Relaxed structures: GaS

In strained GaS, one Ga atom in 14 was replaced by Zn or Ge. All runs used one cell of 28 atoms, in which the atoms and the lattice normal to the strained plane relaxed.

Zn substituting for Ga in GaS (R-3m), under +2.4% of biaxial strain in the (0001) plane, 1 in 14, relaxed in PBE+D3(BJ):
{"group": "R3", "cell": {"a": 9.798, "c": 22.339}, "sites": [["Ga", "3a", 0, 0, 0.95], ["Ga", "9b", 0.0466, 0.2376, 0.6117], ["Ga", "9b", 0.0486, 0.2381, 0.7211], ["Ga", "9b", 0.1402, 0.7119, 0.0544], ["Ga", "9b", 0.1431, 0.7139, 0.945], ["S", "3a", 0, 0, 0.232], ["S", "3a", 0, 0, 0.7665], ["S", "9b", 0.0449, 0.2374, 0.4327], ["S", "9b", 0.0479, 0.2379, 0.9004], ["S", "9b", 0.1385, 0.7159, 0.7661], ["S", "9b", 0.1424, 0.7136, 0.2324], ["Zn", "3a", 0, 0, 0.0602]]}

Ge substituting for Ga in GaS (R-3m), under +2.4% of biaxial strain in the (0001) plane, 1 in 14, relaxed in PBE+D3(BJ):
{"group": "R3", "cell": {"a": 9.798, "c": 22.732}, "sites": [["Ga", "3a", 0, 0, 0.9445], ["Ga", "9b", 0.0444, 0.2348, 0.7202], ["Ga", "9b", 0.0464, 0.2365, 0.6127], ["Ga", "9b", 0.1421, 0.7122, 0.9458], ["Ga", "9b", 0.1422, 0.7101, 0.0533], ["Ge", "3a", 0, 0, 0.0586], ["S", "3a", 0, 0, 0.2332], ["S", "3a", 0, 0, 0.7665], ["S", "9b", 0.0439, 0.2363, 0.4324], ["S", "9b", 0.0486, 0.2415, 0.9008], ["S", "9b", 0.1335, 0.7175, 0.7671], ["S", "9b", 0.1428, 0.7132, 0.2335]]}
